Relaxed structures: CrCo7

One point defect at a time was put into CrCo7: Cr vacancy; Co vacancy (next to 12 Co); Cr-on-Co antisite (next to 10 Co and 2 Cr). The perfect cell has 32 atoms. Its lattice was held, and the atoms relaxed.

A neutral Cr vacancy in CrCo7 (Fm-3m), 32-atom cell, spin-polarized, relaxed in r2SCAN:
{"group": "Pm-3m", "cell": {"a": 7.08}, "sites": [["Co", "1b", 0.5, 0.5, 0.5], ["Co", "3d", 0, 0, 0.5], ["Co", "12i", 0, 0.2437, 0.2437], ["Co", "12j", 0.2484, 0.2484, 0.5], ["Cr", "3c", 0, 0.5, 0.5]]}

A neutral Cr vacancy in CrCo7 (Fm-3m), 32-atom cell, spin-polarized, relaxed in PBEsol (doubtful):
{"group": "Pm-3m", "cell": {"a": 6.927}, "sites": [["Co", "1b", 0.5, 0.5, 0.5], ["Co", "3d", 0, 0, 0.5], ["Co", "12i", 0, 0.2463, 0.2463], ["Co", "12j", 0.2504, 0.2504, 0.5], ["Cr", "3c", 0, 0.5, 0.5]]}

A neutral Co vacancy (next to 12 Co) in CrCo7 (Fm-3m), 32-atom cell, spin-polarized, relaxed in r2SCAN:
{"group": "Pm-3m", "cell": {"a": 7.08}, "sites": [["Co", "3d", 0, 0, 0.5], ["Co", "12i", 0, 0.2504, 0.2504], ["Co", "12j", 0.2525, 0.2525, 0.5], ["Cr", "1a", 0, 0, 0], ["Cr", "3c", 0, 0.5, 0.5]]}

A neutral Co vacancy (next to 12 Co) in CrCo7 (Fm-3m), 32-atom cell, spin-polarized, relaxed in PBEsol (doubtful):
{"group": "Pm-3m", "cell": {"a": 6.927}, "sites": [["Co", "3d", 0, 0, 0.5], ["Co", "12i", 0, 0.2499, 0.2499], ["Co", "12j", 0.254, 0.254, 0.5], ["Cr", "1a", 0, 0, 0], ["Cr", "3c", 0, 0.5, 0.5]]}

A neutral Cr-on-Co antisite (next to 10 Co and 2 Cr) in CrCo7 (Fm-3m), 32-atom cell, spin-polarized, relaxed in r2SCAN (doubtful):
{"group": "Cmmm", "cell": {"a": 10.012, "b": 10.012, "c": 7.08}, "sites": [["Co", "2a", 0, 0, 0], ["Co", "2c", 0, 0.5, 0.5], ["Co", "2d", 0, 0, 0.5], ["Co", "4e", 0.25, 0.25, 0], ["Co", "4f", 0.25, 0.25, 0.5], ["Co", "4g", 0.2498, 0, 0], ["Co", "4j", 0, 0.2497, 0.5], ["Co", "16r", 0.1248, 0.1253, 0.2496], ["Co", "16r", 0.1264, 0.3751, 0.2532], ["Cr", "2b", 0, 0.5, 0], ["Cr", "4h", 0.2491, 0, 0.5], ["Cr", "4i", 0, 0.2544, 0]]}

A neutral Cr-on-Co antisite (next to 10 Co and 2 Cr) in CrCo7 (Fm-3m), 32-atom cell, spin-polarized, relaxed in PBEsol (doubtful):
{"group": "Cmmm", "cell": {"a": 9.796, "b": 9.796, "c": 6.927}, "sites": [["Co", "2a", 0, 0, 0], ["Co", "2c", 0, 0.5, 0.5], ["Co", "2d", 0, 0, 0.5], ["Co", "4e", 0.25, 0.25, 0], ["Co", "4f", 0.25, 0.25, 0.5], ["Co", "4g", 0.2491, 0.5, 0], ["Co", "4j", 0, 0.2499, 0.5], ["Co", "16r", 0.1251, 0.125, 0.25], ["Co", "16r", 0.1254, 0.3745, 0.2505], ["Cr", "2b", 0, 0.5, 0], ["Cr", "4h", 0.2497, 0.5, 0.5], ["Cr", "4i", 0, 0.2505, 0]]}
